Relaxed structures: NaBaZrBiO6

In NaBaZrBiO6, every Zr atom was replaced by Ti, Sn or Hf. Each began in the structure of NaBaZrBiO6, and the atoms and the lattice relaxed within its symmetry.

NaBaZrBiO6 (F-43m), unstable to distortion according to a learned potential, relaxed in PBE (CP2K):
{"group": "F-43m", "cell": {"a": 8.458}, "sites": [["Ba", "4c", 0.25, 0.25, 0.25], ["Bi", "4a", 0, 0, 0], ["Na", "4d", 0.25, 0.25, 0.75], ["O", "24f", 0, 0, 0.2523], ["Zr", "4b", 0, 0, 0.5]]}

NaBaTiBiO6 (F-43m), unstable to distortion according to a learned potential, relaxed in PBEsol (Quantum ESPRESSO):
{"group": "F-43m", "cell": {"a": 8.092}, "sites": [["Ba", "4c", 0.25, 0.25, 0.25], ["Bi", "4a", 0, 0, 0], ["Na", "4d", 0.25, 0.25, 0.75], ["O", "24f", 0, 0, 0.259], ["Ti", "4b", 0, 0, 0.5]]}

NaBaTiBiO6 (F-43m), unstable to distortion according to a learned potential, relaxed in PBE (CP2K):
{"group": "F-43m", "cell": {"a": 8.243}, "sites": [["Ba", "4d", 0.25, 0.25, 0.75], ["Bi", "4a", 0, 0, 0], ["Na", "4c", 0.25, 0.25, 0.25], ["O", "24f", 0, 0, 0.2597], ["Ti", "4b", 0, 0, 0.5]]}

NaBaSnBiO6 (F-43m), unstable to distortion according to a learned potential, relaxed in PBEsol (Quantum ESPRESSO):
{"group": "F-43m", "cell": {"a": 8.295}, "sites": [["Ba", "4d", 0.25, 0.25, 0.75], ["Bi", "4a", 0, 0, 0], ["Na", "4c", 0.25, 0.25, 0.25], ["O", "24f", 0, 0, 0.2526], ["Sn", "4b", 0, 0, 0.5]]}

NaBaSnBiO6 (F-43m), unstable to distortion according to a learned potential, relaxed in PBE (CP2K):
{"group": "F-43m", "cell": {"a": 8.487}, "sites": [["Ba", "4d", 0.25, 0.25, 0.75], ["Bi", "4a", 0, 0, 0], ["Na", "4c", 0.25, 0.25, 0.25], ["O", "24f", 0, 0, 0.2531], ["Sn", "4b", 0, 0, 0.5]]}

NaBaHfBiO6 (F-43m), unstable to distortion according to a learned potential, relaxed in PBEsol (Quantum ESPRESSO):
{"group": "F-43m", "cell": {"a": 8.28}, "sites": [["Ba", "4c", 0.25, 0.25, 0.25], ["Bi", "4a", 0, 0, 0], ["Hf", "4b", 0, 0, 0.5], ["Na", "4d", 0.25, 0.25, 0.75], ["O", "24f", 0, 0, 0.2526]]}

NaBaHfBiO6 (F-43m), unstable to distortion according to a learned potential, relaxed in PBE (CP2K):
{"group": "F-43m", "cell": {"a": 8.398}, "sites": [["Ba", "4c", 0.25, 0.25, 0.25], ["Bi", "4a", 0, 0, 0], ["Hf", "4b", 0, 0, 0.5], ["Na", "4d", 0.25, 0.25, 0.75], ["O", "24f", 0, 0, 0.2541]]}

NaBaTiBiO6 (F-43m), held on the lattice of NaBaZrBiO6, relaxed in PBEsol (Quantum ESPRESSO):
{"group": "F-43m", "cell": {"a": 8.316}, "sites": [["Ba", "4d", 0.25, 0.25, 0.75], ["Bi", "4a", 0, 0, 0], ["Na", "4c", 0.25, 0.25, 0.25], ["O", "24f", 0, 0, 0.2594], ["Ti", "4b", 0, 0, 0.5]]}

NaBaTiBiO6 (F-43m), held on the lattice of NaBaZrBiO6, relaxed in PBE (CP2K):
{"group": "F-43m", "cell": {"a": 8.458}, "sites": [["Ba", "4d", 0.25, 0.25, 0.75], ["Bi", "4a", 0, 0, 0], ["Na", "4c", 0.25, 0.25, 0.25], ["O", "24f", 0, 0, 0.261], ["Ti", "4b", 0, 0, 0.5]]}
